Crystal record: Ge20H46N2O2Zn2 (P-1)

This crystal was built from C20H46N2O2Zn2 (P-1) by replacing C by Ge.

HSE06+D3: hybrid DFT (VASP), gave the structure
r2SCAN+D3(BJ): meta-GGA DFT (our DFT code), relaxed for itself

Computing times, on virtual CPUs of a shared AMD EPYC server
Method | k-points | One run
HSE06+D3 (VASP) | 2×2×2 | not given
r2SCAN+D3(BJ) (our DFT code) | 2×2×2 | 62 s on 4 CPUs
mBEEF (VASP) | 2×2×2 | not given
r2SCAN+D3(BJ) (GPAW) | 2×2×2 | not given
DD-PBE0 (VASP) | 1×1×1 | not given
One run is the wall time to compute the 72-atom cell from scratch, at fixed geometry with those k-points, plus any analysis of its bands, orbitals and charges, which differs between methods. One run of DD-PBE0 (VASP) leaves out the run for its permittivity. Semilocal runs correct the energies, forces and stresses of HSE06+D3 (VASP) for a coarse k-mesh, and a single run's time leaves them out.

An atom moved by 1.6 Å as the cell relaxed, so its bonds may not be those that it was built with. The cell's proportions changed by 26% as it relaxed. HSE06+D3 (VASP): In tests on layered crystals, this functional mostly had a layer's own lattice within 1%, but put the layers 2 to 3% too far apart. The HSE06+D3 k-mesh is coarse, which can put its gap about 0.05 eV off.

The crystal is triclinic (P-1). Its primitive cell in extended XYZ format, in Å:
72
Lattice="11.4065 -0.4535 -0.2792 5.0145 8.7197 0.5525 2.8434 2.3174 10.5655" pbc="T T T"
H 8.57 2.701 4.649
H 10.695 7.882 6.19
H 6.594 1.656 3.736
H 12.671 8.928 7.103
H 14.34 7.986 4.781
H 4.924 2.598 6.058
H 10.657 0.385 2.49
H 8.608 10.198 8.348
H 13.595 7.959 2.433
H 5.669 2.624 8.406
H 10.989 8.286 2.65
H 8.275 2.297 8.189
H 9.36 8.255 0.769
H 9.904 2.328 10.07
H 8.871 5.711 4.414
H 10.393 4.873 6.425
H 12.094 2.633 2.445
H 7.17 7.951 8.394
H 10.989 4.146 4.069
H 8.276 6.438 6.77
H 13.249 4.701 3.21
H 6.016 5.883 7.629
H 16.104 6.696 9.464
H 3.161 3.888 1.375
H 16.574 8.841 10.612
H 2.691 1.743 0.227
H 14.996 8.779 8.687
H 4.269 1.805 2.152
H 6.15 8.158 5.537
H 13.114 2.426 5.302
H 1.746 0.901 3.078
H 17.519 9.683 7.76
H 8.406 9.216 5.446
H 10.859 1.368 5.392
H 5.838 8.066 1.598
H 13.426 2.517 9.24
H 4.907 5.937 0.672
H 14.357 4.647 10.167
H 10.036 9.07 10.507
H 9.229 1.514 0.331
H 4.676 6.251 3.923
H 14.589 4.333 6.916
H 6.42 4.794 5.008
H 12.845 5.79 5.831
H 4.983 3.887 3.152
H 14.282 6.697 7.687
Ge 7.984 2.178 3.319
Ge 11.28 8.406 7.52
Ge 14.235 8.843 3.513
Ge 5.029 1.741 7.326
Ge 10.907 5.345 1.009
Ge 8.358 5.239 9.829
Ge 10.002 7.416 1.876
Ge 9.262 3.167 8.962
Ge 8.281 6.719 3.42
Ge 10.983 3.865 7.418
Ge 11.894 4.093 2.84
Ge 7.37 6.49 7.999
Ge 15.488 8.019 9.915
Ge 3.776 2.564 0.924
Ge 7.291 8.588 4.617
Ge 11.973 1.995 6.221
Ge 6.18 6.671 1.069
Ge 13.085 3.912 9.77
Ge 5.676 5.11 3.719
Ge 13.588 5.473 7.12
N 6.975 5.693 2.473
N 12.289 4.891 8.366
O 9.461 4.473 0.445
O 9.804 6.111 10.394
Zn 7.904 3.867 1.591
Zn 11.361 6.717 9.248

Property | HSE06+D3 | r2SCAN+D3(BJ)
Band gap (eV) | 3.85 | 3.13
Formation energy (eV/atom) | n/a | 0.029
Volume per atom (Å³) | 14.77 | 14.06
Harmonic-mean electron mass (m_e) | n/a | 1.002

In HSE06+D3 the gap is nearly direct. The hybrid DD-PBE0 in the program VASP disagrees on the band gap, giving 4.87 eV. The machine-learned potential SevenNet-l3i5+D3(BJ) has no result, as it relaxes the crystal to another structure.

At 0 K, rVV10 in our DFT code finds no imaginary vibration at the zone centre. In r2SCAN+D3(BJ) it is unstable against its elements.